Relaxed structures: Mg2PN3

In Mg2PN3, every N atom was replaced by As or Sb. Each began in the structure of Mg2PN3, and the atoms and the lattice relaxed within its symmetry.

Mg2PN3 (Cmc21), relaxed in GAM (VASP):
{"group": "Cmc2_1", "cell": {"a": 9.729, "b": 5.656, "c": 4.792}, "sites": [["Mg", "8b", 0.163, 0.1665, 0.5061], ["N", "4a", 0, 0.3905, 0.3695], ["N", "8b", 0.1404, 0.1972, 0.9465], ["P", "4a", 0, 0.3385, 0.019]]}

Mg2PN3 (Cmc21), relaxed in PBE0 (VASP):
{"group": "Cmc2_1", "cell": {"a": 9.7, "b": 5.64, "c": 4.692}, "sites": [["Mg", "8b", 0.1633, 0.1659, 0.499], ["N", "4a", 0, 0.3911, 0.3746], ["N", "8b", 0.1401, 0.1974, 0.9498], ["P", "4a", 0, 0.3386, 0.0213]]}

Mg2PN3 (Cmc21), relaxed in PBEsol+D3(BJ) (SIESTA):
{"group": "Cmc2_1", "cell": {"a": 9.747, "b": 5.685, "c": 4.669}, "sites": [["Mg", "8b", 0.1634, 0.1656, 0.4946], ["N", "4a", 0, 0.3889, 0.3806], ["N", "8b", 0.1416, 0.1956, 0.9512], ["P", "4a", 0, 0.3377, 0.0215]]}

Mg2PAs3 (Cmc21), relaxed in PBEsol (VASP):
{"group": "Cmc2_1", "cell": {"a": 12.456, "b": 7.174, "c": 6.514}, "sites": [["As", "4a", 0, 0.3459, 0.6162], ["As", "8b", 0.1524, 0.2031, 0.0794], ["Mg", "8b", 0.1644, 0.1475, 0.474], ["P", "4a", 0, 0.3524, 0.9834]]}

Mg2PAs3 (Cmc21), relaxed in GAM (VASP):
{"group": "Cmc2_1", "cell": {"a": 12.548, "b": 7.261, "c": 6.651}, "sites": [["As", "4a", 0, 0.3553, 0.376], ["As", "8b", 0.1501, 0.1979, 0.9229], ["Mg", "8b", 0.1644, 0.1542, 0.5297], ["P", "4a", 0, 0.3488, 0.0124]]}

Mg2PAs3 (Cmc21), relaxed in HSE06 (VASP):
{"group": "Cmc2_1", "cell": {"a": 12.446, "b": 7.162, "c": 6.531}, "sites": [["As", "4a", 0, 0.3485, 0.6188], ["As", "8b", 0.1517, 0.2012, 0.079], ["Mg", "8b", 0.1647, 0.1498, 0.4726], ["P", "4a", 0, 0.3513, 0.9843]]}

Mg2PSb3 (Cmc21), relaxed in PBEsol (VASP):
{"group": "Cmc2_1", "cell": {"a": 13.576, "b": 7.644, "c": 7.086}, "sites": [["Mg", "8b", 0.1665, 0.1339, 0.4731], ["P", "4a", 0, 0.366, 0.9754], ["Sb", "4a", 0, 0.3243, 0.609], ["Sb", "8b", 0.154, 0.2166, 0.0878]]}

Mg2PSb3 (Cmc21), relaxed in GAM (VASP):
{"group": "Cmc2_1", "cell": {"a": 13.688, "b": 7.818, "c": 7.326}, "sites": [["Mg", "8b", 0.166, 0.1503, 0.4687], ["P", "4a", 0, 0.3547, 0.9834], ["Sb", "4a", 0, 0.344, 0.6195], ["Sb", "8b", 0.1519, 0.2002, 0.083]]}

Mg2PSb3 (Cmc21), relaxed in PBE0 (VASP):
{"group": "Cmc2_1", "cell": {"a": 13.543, "b": 7.671, "c": 7.144}, "sites": [["Mg", "8b", 0.1664, 0.1434, 0.4711], ["P", "4a", 0, 0.3595, 0.9791], ["Sb", "4a", 0, 0.3337, 0.6147], ["Sb", "8b", 0.1536, 0.2064, 0.0852]]}

Mg2PSb3 (Cmc21), relaxed in HSE06 (VASP):
{"group": "Cmc2_1", "cell": {"a": 13.548, "b": 7.675, "c": 7.155}, "sites": [["Mg", "8b", 0.1664, 0.1438, 0.471], ["P", "4a", 0, 0.3591, 0.9792], ["Sb", "4a", 0, 0.3339, 0.6146], ["Sb", "8b", 0.1537, 0.206, 0.0852]]}
